Relaxed structures: CePd2Ga2

Films of CePd2Ga2 with (100) faces were cut to different thicknesses. Each has the bulk's composition, and bare surfaces. The in-plane lattice was held at the bulk's, and all atoms relaxed.

The (100) surface of CePd2Ga2 (P4/nmm), 4.2 Å film, spin-polarized, relaxed in PBEsol (GPAW):
10
Lattice="4.2009 0 0 0 10.444 0 0 0 15.0968" pbc="T T F"
Ga 0 9.278 6.057
Ga 2.1 5.232 6.544
Pd 0 6.754 6.514
Pd 2.1 0.08 6.626
Ce 0 2.379 6.968
Ce 2.1 8.065 8.129
Pd 0 10.364 8.471
Pd 2.1 3.69 8.583
Ga 0 5.212 8.553
Ga 2.1 1.166 9.04

The (100) surface of CePd2Ga2 (P4/nmm), 8.4 Å film, spin-polarized, relaxed in PBEsol (GPAW):
20
Lattice="4.2009 0 0 0 10.444 0 0 0 19.2905" pbc="T T F"
Ga 2.1 5.284 6.322
Pd 0 6.727 6.443
Ga 0 9.267 6.386
Pd 2.1 0.091 6.815
Ce 0 2.571 6.807
Ce 2.1 7.786 8.379
Pd 2.1 3.927 8.488
Pd 0 0.172 8.642
Ga 0 5.314 8.581
Ga 2.1 1.519 8.867
Ga 0 8.925 10.423
Pd 2.1 10.272 10.648
Ga 2.1 5.13 10.709
Pd 0 6.517 10.802
Ce 0 2.659 10.911
Ce 2.1 7.873 12.483
Pd 0 10.353 12.476
Pd 2.1 3.717 12.848
Ga 2.1 1.177 12.904
Ga 0 5.16 12.969
